Relaxed structures: ScZr5Zn4

Films of ScZr5Zn4 with (110) faces were cut to different thicknesses. Each has the bulk's composition, and bare surfaces. Indices refer to the conventional cell of the ordered crystal (P4/mmm). The in-plane lattice was held at the bulk's, and all atoms relaxed.

ScZr5Zn4 (P4/mmm), relaxed in PBEsol:
{"group": "P4/mmm", "cell": {"a": 3.26, "c": 17.742}, "sites": [["Sc", "1a", 0, 0, 0], ["Zn", "2g", 0, 0, 0.2162], ["Zn", "2g", 0, 0, 0.4059], ["Zr", "1d", 0.5, 0.5, 0.5], ["Zr", "2h", 0.5, 0.5, 0.121], ["Zr", "2h", 0.5, 0.5, 0.3115]]}

The (110) surface of ScZr5Zn4 (P4/mmm), 4.6 Å film, relaxed in r2SCAN:
20
Lattice="17.8538 0 0 0 4.6726 0 0 0 15.3051" pbc="T T F"
Zr 5.653 0 6.346
Zr 12.201 0 6.346
Zr 8.927 0 6.403
Zn 4.059 2.336 6.494
Zn 13.795 2.336 6.494
Zr 2.367 0 6.621
Zr 15.487 0 6.621
Zn 7.235 2.336 6.6
Zn 10.619 2.336 6.6
Sc 0 2.336 6.707
Sc 0 0 8.599
Zn 7.235 0 8.705
Zn 10.619 0 8.705
Zr 2.367 2.336 8.684
Zr 15.487 2.336 8.684
Zn 4.059 0 8.812
Zn 13.795 0 8.812
Zr 8.927 2.336 8.902
Zr 5.653 2.336 8.96
Zr 12.201 2.336 8.96

The (110) surface of ScZr5Zn4 (P4/mmm), 4.6 Å film, relaxed in PBEsol:
20
Lattice="17.7426 0 0 0 4.6101 0 0 0 15.3051" pbc="T T F"
Zn 3.741 2.305 6.102
Zn 14.002 2.305 6.102
Zr 5.251 0 6.608
Zr 12.491 0 6.608
Sc 0 2.305 6.637
Zn 7.036 2.305 6.577
Zn 10.706 2.305 6.577
Zr 2.293 0 6.731
Zr 8.871 0 6.655
Zr 15.449 0 6.731
Zr 2.293 2.305 8.574
Zr 8.871 2.305 8.65
Zr 15.449 2.305 8.574
Sc 0 0 8.669
Zn 7.036 0 8.728
Zn 10.706 0 8.728
Zr 5.251 2.305 8.697
Zr 12.491 2.305 8.697
Zn 3.741 0 9.204
Zn 14.002 0 9.204

The (110) surface of ScZr5Zn4 (P4/mmm), 6.9 Å film, relaxed in r2SCAN:
30
Lattice="17.8538 0 0 0 4.6726 0 0 0 17.6102" pbc="T T F"
Zr 5.613 0 6.376
Zr 12.241 0 6.376
Zn 3.936 2.336 6.375
Zn 13.917 2.336 6.375
Zn 7.236 2.336 6.452
Zn 10.618 2.336 6.452
Zr 8.927 0 6.595
Sc 0 2.336 6.629
Zr 2.394 0 6.723
Zr 15.46 0 6.723
Sc 0 0 8.805
Zn 4.094 0 8.805
Zn 7.157 0 8.805
Zn 10.697 0 8.805
Zn 13.76 0 8.805
Zr 2.166 2.336 8.805
Zr 5.559 2.336 8.805
Zr 8.927 2.336 8.805
Zr 12.295 2.336 8.805
Zr 15.687 2.336 8.805
Zr 2.394 0 10.888
Zr 15.46 0 10.888
Zr 8.927 0 11.015
Sc 0 2.336 10.982
Zr 5.613 0 11.235
Zr 12.241 0 11.235
Zn 3.936 2.336 11.235
Zn 7.236 2.336 11.158
Zn 10.618 2.336 11.158
Zn 13.917 2.336 11.235

The (110) surface of ScZr5Zn4 (P4/mmm), 6.9 Å film, relaxed in PBEsol:
30
Lattice="17.7426 0 0 0 4.6101 0 0 0 17.6102" pbc="T T F"
Zr 5.554 0 6.432
Zr 12.189 0 6.432
Zn 3.887 2.305 6.378
Zn 13.855 2.305 6.378
Zn 7.185 2.305 6.463
Zn 10.557 2.305 6.463
Zr 2.347 0 6.749
Zr 8.871 0 6.664
Zr 15.395 0 6.749
Sc 0 2.305 6.666
Sc 0 0 8.805
Zn 4.036 0 8.805
Zn 7.101 0 8.805
Zn 10.642 0 8.805
Zn 13.707 0 8.805
Zr 2.157 2.305 8.805
Zr 5.52 2.305 8.805
Zr 8.871 2.305 8.805
Zr 12.223 2.305 8.805
Zr 15.585 2.305 8.805
Zr 2.347 0 10.861
Zr 8.871 0 10.947
Zr 15.395 0 10.861
Sc 0 2.305 10.944
Zn 7.185 2.305 11.148
Zn 10.557 2.305 11.148
Zr 5.554 0 11.178
Zr 12.189 0 11.178
Zn 3.887 2.305 11.232
Zn 13.855 2.305 11.232

The (110) surface of ScZr5Zn4 (P4/mmm), 9.2 Å film, relaxed in r2SCAN:
40
Lattice="17.8538 0 0 0 4.6726 0 0 0 19.9153" pbc="T T F"
Zr 5.606 0 6.346
Zr 12.247 0 6.346
Zn 3.883 2.336 6.291
Zn 7.36 2.336 6.337
Zn 10.494 2.336 6.337
Zn 13.971 2.336 6.291
Sc 0 2.336 6.598
Zr 8.927 0 6.653
Zr 2.429 0 6.763
Zr 15.424 0 6.763
Zr 5.606 2.336 8.592
Zr 12.248 2.336 8.592
Sc 0 0 8.7
Zr 2.227 2.336 8.828
Zr 15.627 2.336 8.828
Zn 4.102 0 8.93
Zn 7.133 0 8.862
Zn 10.72 0 8.862
Zn 13.751 0 8.93
Zr 8.927 2.336 8.851
Zn 4.102 2.336 10.985
Zn 13.751 2.336 10.985
Zr 2.227 0 11.088
Zr 8.927 0 11.065
Zr 15.627 0 11.088
Zn 7.133 2.336 11.054
Zn 10.72 2.336 11.054
Sc 0 2.336 11.216
Zr 5.606 0 11.323
Zr 12.248 0 11.323
Zr 2.429 2.336 13.153
Zr 15.424 2.336 13.153
Sc 0 0 13.318
Zr 8.927 2.336 13.263
Zn 3.883 0 13.624
Zn 7.36 0 13.579
Zn 10.494 0 13.579
Zn 13.971 0 13.624
Zr 5.606 2.336 13.57
Zr 12.247 2.336 13.57

The (110) surface of ScZr5Zn4 (P4/mmm), 9.2 Å film, relaxed in PBEsol:
40
Lattice="17.7426 0 0 0 4.6101 0 0 0 19.9153" pbc="T T F"
Zn 3.84 2.305 6.283
Zn 7.337 2.305 6.305
Zn 10.406 2.305 6.305
Zn 13.903 2.305 6.283
Zr 5.576 0 6.404
Zr 12.166 0 6.404
Sc 0 2.305 6.642
Zr 2.414 0 6.84
Zr 8.871 0 6.76
Zr 15.328 0 6.84
Zr 5.571 2.305 8.552
Zr 12.171 2.305 8.552
Sc 0 0 8.734
Zr 2.213 2.305 8.845
Zr 15.53 2.305 8.845
Zn 7.06 0 8.916
Zn 10.682 0 8.916
Zr 8.871 2.305 8.865
Zn 4.1 0 8.977
Zn 13.642 0 8.977
Zn 4.1 2.305 10.938
Zn 13.642 2.305 10.938
Zr 8.871 0 11.05
Zn 7.06 2.305 10.999
Zn 10.682 2.305 10.999
Zr 2.213 0 11.07
Zr 15.53 0 11.07
Sc 0 2.305 11.182
Zr 5.571 0 11.364
Zr 12.171 0 11.364
Zr 2.414 2.305 13.075
Zr 15.328 2.305 13.075
Zr 8.871 2.305 13.156
Sc 0 0 13.274
Zr 5.576 2.305 13.511
Zr 12.166 2.305 13.511
Zn 3.84 0 13.633
Zn 7.337 0 13.61
Zn 10.406 0 13.61
Zn 13.903 0 13.633
